MoFeCoSi (F-43m)

This crystal was built from CrFeCoGe (F-43m) by replacing Ge by Si, then replacing Cr by Nb, then replacing Nb by Mo.

Method
r2SCAN: meta-GGA DFT (our DFT code), gave the structure
HSE06: hybrid DFT (our DFT code), relaxed for itself
PBEsol: plane-wave DFT (our DFT code), relaxed for itself

Computing times, on virtual CPUs of a shared AMD EPYC server
Method | k-points | One run
r2SCAN (our DFT code) | 12×12×12 | 54 s on 1 CPU
PBEsol (our DFT code) | 12×12×12 | 39 s on 1 CPU
r2SCAN+rVV10 (our DFT code) | 12×12×12 | 38 s on 1 CPU
HSE06 (our DFT code) | 10×10×10 | 57 s on 8 CPUs
RPA@PBEsol (VASP) | n/a | not given
PBEsol+DMFT (w2dynamics) | 18×18×18 | not given
One run is the wall time to compute the 4-atom cell from scratch, at fixed geometry with those k-points, plus any analysis of its bands, orbitals and charges, which differs between methods. The RPA's time for a cell covers about twenty starts of its program, on the primitive cell and several k-meshes, which count as one run. DMFT's k-points and times are for primitive cells, which can have fewer atoms, and one run covers its bands and all the iterations of its loop.

r2SCAN tends to overstate a metal's moments. HSE06 tends to make a metal's bands too wide and its moments too large, so a GGA is often nearer to measurement. The density of states is a broadened average over interpolated bands, and can be 20% or more from the value at the Fermi level itself. The spins were started parallel, and another order may lie lower.

Structure
The crystal is cubic (F-43m). Its primitive cell in extended XYZ format, in Å:
4
Lattice="0 2.8841 2.8841 2.8841 0 2.8841 2.8841 2.8841 0" pbc="T T T"
Mo 0 0 0
Fe 4.326 4.326 4.326
Co 1.442 1.442 1.442
Si 2.884 2.884 2.884

Stability
At 0 K, r2SCAN finds no imaginary vibration at the zone centre. The RPA's numerical error is about 5 meV per atom in a crystal with a clear gap and 15 in one without (40 in a magnetic metal), or at times three times that, so it doesn't resolve smaller differences. Its formation energies count from magnetic elements whose own energies can be 0.1 to 0.2 eV per atom off. In RPA@PBEsol (VASP), at the r2SCAN geometry and so with some strain energy, this crystal's formation energy from the elements is −0.069 eV/atom.

Properties
Formation energy (eV/atom): r2SCAN gives −0.112, HSE06 gives −0.015, PBEsol gives −0.217
Spin moment per atom (μB): r2SCAN gives 0.71, HSE06 gives 0.73, PBEsol gives 0.66
Volume per atom (Å³): r2SCAN gives 12.00, HSE06 gives 12.07, PBEsol gives 11.80
Bulk modulus (GPa): HSE06 gives 218, PBEsol gives 259
Density of states at E_F (states/eV per atom): r2SCAN gives 0.58, HSE06 gives 0.41, PBEsol gives 0.78
Shear modulus (GPa): HSE06 gives 72, PBEsol gives 78

It has no band gap in r2SCAN, and the states at the Fermi level are mainly Mo d and Fe d. It has none in HSE06 either. Local-orbital LDA in the program SIESTA disagrees on the density of states at E_F, giving 1.03 states/eV per atom. Dynamical mean-field theory (PBEsol+DMFT in w2dynamics; U = 7.3 eV and J = 0.88 eV on Co d; U = 6.6 eV and J = 0.82 eV on Fe d; U = 3.2 eV and J = 0.53 eV on Mo d) describes the paramagnet at 600 K. Such results depend on U and J. The paramagnet is a metal whose quasiparticles are damped, so its mass enhancement is rough. It has a mass enhancement of 2.5 and unscreened d moments of up to 1.1 μB.